Relaxed structures: AgCuCl2

Films of AgCuCl2 with (11-20) faces were cut to different thicknesses. Each has the bulk's composition, and bare surfaces. Indices refer to the conventional cell of the ordered crystal (P3m1). The in-plane lattice was held at the bulk's, and all atoms relaxed.

The (11-20) surface of AgCuCl2 (P3m1), 3.9 Å film, relaxed in PBE (GPAW):
8
Lattice="6.9213 0 0 0 6.8343 0 0 0 14.969" pbc="T T F"
Cl 0.342 5.489 6.156
Cl 3.519 3.593 6.619
Cu 2.33 5.598 7.122
Ag 5.921 3.545 7.308
Ag 5.921 0.128 7.661
Cu 2.33 2.18 7.847
Cl 3.519 0.176 8.35
Cl 0.342 2.071 8.813

The (11-20) surface of AgCuCl2 (P3m1), 5.9 Å film, relaxed in PBE (GPAW):
12
Lattice="6.9213 0 0 0 6.8343 0 0 0 16.9379" pbc="T T F"
Cl 0.438 5.823 6.222
Cl 3.48 3.225 6.498
Ag 5.79 4.035 6.905
Cu 2.368 5.124 7.14
Cl 0.161 2.246 8.469
Cu 2.36 2.798 8.469
Cl 3.534 6.646 8.469
Ag 6.131 6.571 8.469
Cu 2.368 5.124 9.798
Ag 5.79 4.035 10.033
Cl 3.48 3.225 10.44
Cl 0.438 5.823 10.716

The (11-20) surface of AgCuCl2 (P3m1), 7.9 Å film, relaxed in PBE (GPAW):
16
Lattice="6.9213 0 0 0 6.8343 0 0 0 18.9069" pbc="T T F"
Cl 3.401 3.071 6.409
Cl 0.607 5.64 6.354
Ag 5.576 4.206 6.736
Cu 2.8 5.05 7.256
Ag 6.054 6.685 8.223
Cl 0.073 2.337 8.364
Cu 2.312 2.687 8.437
Cl 3.401 6.775 8.545
Cl 3.401 3.358 10.362
Cl 0.073 5.754 10.543
Cu 2.312 6.104 10.47
Ag 6.054 3.267 10.684
Cu 2.8 1.633 11.65
Ag 5.576 0.789 12.171
Cl 3.401 6.488 12.498
Cl 0.607 2.223 12.553
